SiAsI (P3m1)

The starting structure is that of PtTe2 (P-3m1), with Te replaced by equal parts of As and I and Pt replaced by Si in one ordered arrangement.

Method
The geometry is from rev-vdW-DF2 (VASP, 450 eV cutoff) under symmetry constraints.

Computing times, on virtual CPUs of a shared server
Method | k-points | One run
rev-vdW-DF2 (VASP) | 11×11×5 | 41 s on 1 CPU
r2SCAN (VASP) | 11×11×5 | 2 min on 1 CPU
HSE06 (VASP) | 6×6×3 | 4 min on 1 CPU
One run is the wall time to compute the 3-atom cell from scratch, at fixed geometry with those k-points, plus any analysis of its bands, orbitals and charges, which differs between methods.

A machine-learned potential finds that this structure, once disturbed, distorts and gains at least 191 meV per atom. The formation energy's elemental references include the I2 molecule.

Structure
data_SiAsI
_symmetry_space_group_name_H-M 'P3m1'
_symmetry_Int_Tables_number 156
_cell_length_a 3.752
_cell_length_b 3.752
_cell_length_c 6.269
_cell_angle_alpha 90
_cell_angle_beta 90
_cell_angle_gamma 120
loop_
_atom_site_label
_atom_site_fract_x
_atom_site_fract_y
_atom_site_fract_z
Si1 0.3333 0.6667 0.9485
As1 0 0 0.7689
I1 0.6667 0.3333 0.2827

Si has 3 As at 2.44 and 3 I at 3.01 Å.

Properties
Formation energy (eV/atom): rev-vdW-DF2 gives −0.052
Volume per atom (Å³): rev-vdW-DF2 gives 25.48

It has no band gap in rev-vdW-DF2.